Relaxed structures: Mg3La

Films of Mg3La with (110) faces were cut to different thicknesses. Each has the bulk's composition, and bare surfaces. The in-plane lattice was held at the bulk's, and all atoms relaxed.

The (110) surface of Mg3La (Fm-3m), 5.3 Å film, relaxed in PBEsol (VASP):
8
Lattice="5.2507 0 0 0 7.4257 0 0 0 15.6256" pbc="T T F"
Mg 0 1.89 6.061
Mg 0 5.535 6.061
Mg 2.625 0 6.658
La 2.625 3.713 7.014
La 0 0 8.612
Mg 0 3.713 8.968
Mg 2.625 1.823 9.565
Mg 2.625 5.603 9.565

The (110) surface of Mg3La (Fm-3m), 7.9 Å film, relaxed in PBEsol (VASP):
12
Lattice="5.2507 0 0 0 7.4257 0 0 0 18.2513" pbc="T T F"
Mg 0 1.762 6.382
Mg 0 5.664 6.382
La 2.625 3.713 6.516
Mg 2.625 0 6.736
La 0 0 9.126
Mg 2.625 1.916 9.126
Mg 0 3.713 9.126
Mg 2.625 5.51 9.126
Mg 2.625 0 11.515
La 2.625 3.713 11.735
Mg 0 1.762 11.869
Mg 0 5.664 11.869

The (110) surface of Mg3La (Fm-3m), 10.5 Å film, relaxed in PBEsol (VASP):
16
Lattice="5.2507 0 0 0 7.4257 0 0 0 20.8769" pbc="T T F"
Mg 0 1.812 6.198
Mg 0 5.613 6.198
Mg 2.625 0 6.697
La 2.625 3.713 6.661
La 0 0 8.875
Mg 0 3.713 9.023
Mg 2.625 1.886 9.302
Mg 2.625 5.54 9.302
Mg 0 1.827 11.574
Mg 0 5.598 11.574
Mg 2.625 0 11.854
La 2.625 3.713 12.002
La 0 0 14.216
Mg 0 3.713 14.18
Mg 2.625 1.9 14.679
Mg 2.625 5.525 14.679
